Relaxed structures: VMoN2

Biaxial strain was applied to VMoN2 in the (0001) plane. Positive strain is tensile. The atoms and the rest of the lattice relaxed, so that the only stress is the imposed one.

VMoN2 (P-3m1), -3% biaxial strain in the (0001) plane, relaxed in PBEsol:
{"group": "P-3m1", "cell": {"a": 2.696, "c": 5.522}, "sites": [["Mo", "1b", 0, 0, 0.5], ["N", "2d", "1/3", "2/3", 0.765], ["V", "1a", 0, 0, 0]]}

VMoN2 (P-3m1), -1.5% biaxial strain in the (0001) plane, relaxed in PBEsol:
{"group": "P-3m1", "cell": {"a": 2.738, "c": 5.482}, "sites": [["Mo", "1b", 0, 0, 0.5], ["N", "2d", "1/3", "2/3", 0.7649], ["V", "1a", 0, 0, 0]]}

VMoN2 (P-3m1), +1.5% biaxial strain in the (0001) plane, relaxed in PBEsol:
{"group": "P-3m1", "cell": {"a": 2.821, "c": 5.404}, "sites": [["Mo", "1b", 0, 0, 0.5], ["N", "2d", "1/3", "2/3", 0.7647], ["V", "1a", 0, 0, 0]]}

VMoN2 (P-3m1), +3% biaxial strain in the (0001) plane, relaxed in PBEsol:
{"group": "P-3m1", "cell": {"a": 2.863, "c": 5.366}, "sites": [["Mo", "1b", 0, 0, 0.5], ["N", "2d", "1/3", "2/3", 0.7646], ["V", "1a", 0, 0, 0]]}

VMoN2 (P-3m1), +3% biaxial strain in the (0001) plane, other dimensions held, relaxed in PBEsol:
{"group": "P-3m1", "cell": {"a": 2.863, "c": 5.443}, "sites": [["Mo", "1b", 0, 0, 0.5], ["N", "2d", "1/3", "2/3", 0.7642], ["V", "1a", 0, 0, 0]]}
